Relaxed structures: Sn2Ge2SeTe3

A uniaxial stress strained Sn2Ge2SeTe3 along [010]. Positive strain is tensile. Indices refer to the conventional cell of the ordered crystal (Pm). The atoms and the rest of the lattice relaxed, so that the only stress is the imposed one.

Sn2Ge2SeTe3 (Pm), relaxed in r2SCAN+rVV10 (VASP):
{"group": "Pm", "cell": {"a": 4.69, "b": 4.193, "c": 11.86, "beta": 90.7}, "sites": [["Ge", "1b", 0.5985, 0.5, 0.6187], ["Ge", "1b", 0.913, 0.5, 0.1396], ["Se", "1b", 0.9915, 0.5, 0.3495], ["Sn", "1a", 0.0927, 0, 0.8862], ["Sn", "1a", 0.3752, 0, 0.386], ["Te", "1a", 0.5193, 0, 0.1395], ["Te", "1a", 0.9881, 0, 0.6344], ["Te", "1b", 0.5217, 0.5, 0.846]]}

Sn2Ge2SeTe3 (Pm), relaxed in rev-vdW-DF2 (VASP):
{"group": "Pm", "cell": {"a": 4.545, "b": 4.264, "c": 11.936, "beta": 90.24}, "sites": [["Ge", "1b", 0.5945, 0.5, 0.6182], ["Ge", "1b", 0.9234, 0.5, 0.1411], ["Se", "1b", 0.977, 0.5, 0.3529], ["Sn", "1a", 0.08, 0, 0.8891], ["Sn", "1a", 0.3821, 0, 0.3853], ["Te", "1a", 0.0036, 0, 0.6328], ["Te", "1a", 0.5096, 0, 0.1341], ["Te", "1b", 0.5298, 0.5, 0.8465]]}

Sn2Ge2SeTe3 (Pm), -1.6% uniaxial strain along [010], relaxed in r2SCAN+rVV10 (VASP):
{"group": "Pm", "cell": {"a": 4.764, "b": 4.127, "c": 11.84, "beta": 90.7}, "sites": [["Ge", "1b", 0.6014, 0.5, 0.6173], ["Ge", "1b", 0.9099, 0.5, 0.1384], ["Se", "1b", 0.9917, 0.5, 0.3488], ["Sn", "1a", 0.0968, 0, 0.8876], ["Sn", "1a", 0.3721, 0, 0.3874], ["Te", "1a", 0.5199, 0, 0.1403], ["Te", "1a", 0.9873, 0, 0.6352], ["Te", "1b", 0.5209, 0.5, 0.845]]}

Sn2Ge2SeTe3 (Pm), -1.6% uniaxial strain along [010], relaxed in rev-vdW-DF2 (VASP):
{"group": "Pm", "cell": {"a": 4.607, "b": 4.196, "c": 11.922, "beta": 90.23}, "sites": [["Ge", "1b", 0.5979, 0.5, 0.6159], ["Ge", "1b", 0.9208, 0.5, 0.14], ["Se", "1b", 0.9766, 0.5, 0.3523], ["Sn", "1a", 0.0842, 0, 0.891], ["Sn", "1a", 0.3782, 0, 0.3869], ["Te", "1a", 0.0028, 0, 0.6341], ["Te", "1a", 0.5103, 0, 0.135], ["Te", "1b", 0.5292, 0.5, 0.8447]]}

Sn2Ge2SeTe3 (Pm), -0.8% uniaxial strain along [010], relaxed in r2SCAN+rVV10 (VASP):
{"group": "Pm", "cell": {"a": 4.726, "b": 4.16, "c": 11.851, "beta": 90.69}, "sites": [["Ge", "1b", 0.6001, 0.5, 0.6181], ["Ge", "1b", 0.9113, 0.5, 0.139], ["Se", "1b", 0.9917, 0.5, 0.3492], ["Sn", "1a", 0.0945, 0, 0.8869], ["Sn", "1a", 0.3739, 0, 0.3866], ["Te", "1a", 0.5195, 0, 0.1399], ["Te", "1a", 0.9878, 0, 0.6348], ["Te", "1b", 0.5211, 0.5, 0.8455]]}

Sn2Ge2SeTe3 (Pm), -0.8% uniaxial strain along [010], relaxed in rev-vdW-DF2 (VASP):
{"group": "Pm", "cell": {"a": 4.575, "b": 4.23, "c": 11.931, "beta": 90.22}, "sites": [["Ge", "1b", 0.5962, 0.5, 0.617], ["Ge", "1b", 0.9223, 0.5, 0.1406], ["Se", "1b", 0.9769, 0.5, 0.3526], ["Sn", "1a", 0.0817, 0, 0.89], ["Sn", "1a", 0.3802, 0, 0.3861], ["Te", "1a", 0.0032, 0, 0.6335], ["Te", "1a", 0.5101, 0, 0.1346], ["Te", "1b", 0.5293, 0.5, 0.8456]]}

Sn2Ge2SeTe3 (Pm), +0.8% uniaxial strain along [010], relaxed in r2SCAN+rVV10 (VASP):
{"group": "Pm", "cell": {"a": 4.651, "b": 4.227, "c": 11.873, "beta": 90.67}, "sites": [["Ge", "1b", 0.5978, 0.5, 0.6196], ["Ge", "1b", 0.9141, 0.5, 0.1402], ["Se", "1b", 0.9912, 0.5, 0.3499], ["Sn", "1a", 0.0902, 0, 0.8854], ["Sn", "1a", 0.3771, 0, 0.3853], ["Te", "1a", 0.5185, 0, 0.139], ["Te", "1a", 0.9892, 0, 0.634], ["Te", "1b", 0.522, 0.5, 0.8466]]}

Sn2Ge2SeTe3 (Pm), +0.8% uniaxial strain along [010], relaxed in rev-vdW-DF2 (VASP):
{"group": "Pm", "cell": {"a": 4.515, "b": 4.299, "c": 11.947, "beta": 90.24}, "sites": [["Ge", "1b", 0.593, 0.5, 0.6194], ["Ge", "1b", 0.9247, 0.5, 0.1418], ["Se", "1b", 0.9775, 0.5, 0.3533], ["Sn", "1a", 0.0774, 0, 0.8878], ["Sn", "1a", 0.3845, 0, 0.3843], ["Te", "1a", 0.004, 0, 0.6322], ["Te", "1a", 0.5092, 0, 0.1336], ["Te", "1b", 0.5297, 0.5, 0.8475]]}

Sn2Ge2SeTe3 (Pm), +1.6% uniaxial strain along [010], relaxed in r2SCAN+rVV10 (VASP):
{"group": "Pm", "cell": {"a": 4.618, "b": 4.261, "c": 11.884, "beta": 90.68}, "sites": [["Ge", "1b", 0.5964, 0.5, 0.6205], ["Ge", "1b", 0.9156, 0.5, 0.1408], ["Se", "1b", 0.9908, 0.5, 0.3501], ["Sn", "1a", 0.0889, 0, 0.8846], ["Sn", "1a", 0.3778, 0, 0.3846], ["Te", "1a", 0.5184, 0, 0.1386], ["Te", "1a", 0.9895, 0, 0.6336], ["Te", "1b", 0.5226, 0.5, 0.8472]]}

Sn2Ge2SeTe3 (Pm), +1.6% uniaxial strain along [010], relaxed in rev-vdW-DF2 (VASP):
{"group": "Pm", "cell": {"a": 4.487, "b": 4.333, "c": 11.958, "beta": 90.29}, "sites": [["Ge", "1b", 0.5916, 0.5, 0.6209], ["Ge", "1b", 0.9253, 0.5, 0.1425], ["Se", "1b", 0.9774, 0.5, 0.3537], ["Sn", "1a", 0.0763, 0, 0.8864], ["Sn", "1a", 0.3861, 0, 0.3833], ["Te", "1a", 0.0046, 0, 0.6314], ["Te", "1a", 0.5083, 0, 0.1332], ["Te", "1b", 0.5305, 0.5, 0.8487]]}

Sn2Ge2SeTe3 (Pm), +1.6% uniaxial strain along [010], other dimensions held, relaxed in r2SCAN+rVV10 (VASP):
{"group": "Pm", "cell": {"a": 4.688, "b": 4.261, "c": 11.863, "beta": 90.67}, "sites": [["Ge", "1b", 0.5983, 0.5, 0.62], ["Ge", "1b", 0.9129, 0.5, 0.1403], ["Se", "1b", 0.9942, 0.5, 0.3498], ["Sn", "1a", 0.0924, 0, 0.8844], ["Sn", "1a", 0.3752, 0, 0.3849], ["Te", "1a", 0.522, 0, 0.1396], ["Te", "1a", 0.9854, 0, 0.634], ["Te", "1b", 0.5196, 0.5, 0.8471]]}

Sn2Ge2SeTe3 (Pm), +1.6% uniaxial strain along [010], other dimensions held, relaxed in rev-vdW-DF2 (VASP):
{"group": "Pm", "cell": {"a": 4.545, "b": 4.333, "c": 11.937, "beta": 90.24}, "sites": [["Ge", "1b", 0.5939, 0.5, 0.6203], ["Ge", "1b", 0.9226, 0.5, 0.1419], ["Se", "1b", 0.9799, 0.5, 0.3533], ["Sn", "1a", 0.0802, 0, 0.8863], ["Sn", "1a", 0.3824, 0, 0.3836], ["Te", "1a", 0.0006, 0, 0.632], ["Te", "1a", 0.5118, 0, 0.134], ["Te", "1b", 0.5286, 0.5, 0.8486]]}
